Computed properties of V5Cr3 (P4/mmm)

The starting structure is a calculated one from the Open Quantum Materials Database.

How was it computed?
r2SCAN: meta-GGA DFT (our DFT code), gave the structure
HSE06: hybrid DFT (our DFT code), at the r2SCAN geometry
PBEsol: plane-wave DFT (our DFT code), relaxed for itself
SevenNet-l3i5: machine-learned potential, relaxed for itself

Computing times, on virtual CPUs of a shared AMD EPYC server
Method | k-points | One run
r2SCAN (our DFT code) | 13×13×3 | 40 s on 1 CPU
r2SCAN (VASP) | 13×13×3 | not given
PBEsol (our DFT code) | 13×13×3 | 27 s on 1 CPU
r2SCAN+rVV10 (our DFT code) | 13×13×3 | 31 s on 1 CPU
HSE06 (our DFT code) | 12×12×3 | 65 s on 6 CPUs
HSE12s (our DFT code) | 12×12×3 | 46 s on 6 CPUs
SevenNet-l3i5 | n/a | under 1 s on 1 CPU
One run is the wall time to compute the 8-atom cell from scratch, at fixed geometry with those k-points, plus any analysis of its bands, orbitals and charges, which differs between methods.

The properties listed below are for a state with no moment on Cr. HSE06 tends to make a metal's bands too wide and its moments too large, so a GGA is often nearer to measurement. The density of states is a broadened average over interpolated bands, and can be 20% or more from the value at the Fermi level itself.

Where are the atoms?
The crystal is tetragonal (P4/mmm). Its primitive cell in POSCAR format:
V5Cr3
1.0
2.9127 0 0
0 2.9127 0
0 0 11.7274
V Cr
5 3
Direct
0 0 0
0 0 0.2431
0 0 0.7569
0.5 0.5 0.3794
0.5 0.5 0.6206
0 0 0.5
0.5 0.5 0.125
0.5 0.5 0.875

What does the calculation predict?
Formation energy (eV/atom): r2SCAN gives 0.029, PBEsol gives −0.070, SevenNet-l3i5 gives −0.133
Volume per atom (Å³): r2SCAN gives 12.44, PBEsol gives 12.17, SevenNet-l3i5 gives 12.56
Bulk modulus (GPa): SevenNet-l3i5 gives 232
Density of states at E_F (states/eV per atom): r2SCAN gives 1.18, HSE06 gives 0.96, PBEsol gives 1.17
Highest phonon at Γ (cm⁻¹): PBEsol gives 322, SevenNet-l3i5 gives 286

It has no band gap in r2SCAN, and the states at the Fermi level are mainly V d and Cr d. It has none in HSE06 or HSE12s either.

What is known of its stability?
At 0 K, PBEsol finds a vibration that is very soft or unstable. In r2SCAN it is unstable against its elements.